Relaxed structures: MoSeTe

A second layer was laid on a sheet of MoSeTe, in different stackings. The atoms and the in-plane lattice relaxed, and the threefold axis kept the layers from sliding.

A sheet of MoSeTe, relaxed in vdW-DF (SIESTA):
3
Lattice="-1.7706 -3.0667 0 3.5411 0 0 0 0 16.4901" pbc="T T F"
Te 0 -2.044 6.479
Mo 1.771 -1.022 8.369
Se 0 -2.044 10.019

A sheet of MoSeTe, two layers, parallel, Te over Mo, relaxed in vdW-DF (SIESTA):
6
Lattice="-1.7719 -3.069 0 3.5438 0 0 0 0 22.9474" pbc="T T F"
Te 0 0 6.064
Mo 0 -2.046 7.954
Se 0 0 9.603
Te 0 -2.046 13.348
Mo 1.772 -1.023 15.238
Se 0 -2.046 16.886

A sheet of MoSeTe, two layers, parallel, Te over Se, relaxed in vdW-DF (SIESTA):
6
Lattice="-1.771 -3.0674 0 3.5419 0 0 0 0 23.6474" pbc="T T F"
Te 0 0 6.202
Mo 0 -2.045 8.092
Se 0 0 9.742
Te 0 0 13.909
Mo 0 -2.045 15.799
Se 0 0 17.449

A sheet of MoSeTe, two layers, turned 180°, Te over Mo, relaxed in vdW-DF (SIESTA):
6
Lattice="-1.772 -3.0692 0 3.544 0 0 0 0 22.9474" pbc="T T F"
Te 0 0 6.067
Mo 0 -2.046 7.958
Se 0 0 9.607
Te 0 -2.046 13.343
Mo 0 0 15.234
Se 0 -2.046 16.883

A sheet of MoSeTe, two layers, turned 180°, Te over Se, relaxed in vdW-DF (SIESTA):
6
Lattice="-1.7709 -3.0673 0 3.5419 0 0 0 0 23.6474" pbc="T T F"
Te 0 0 6.207
Mo 0 -2.045 8.097
Se 0 0 9.747
Te 0 0 13.903
Mo 1.771 -1.022 15.794
Se 0 0 17.444
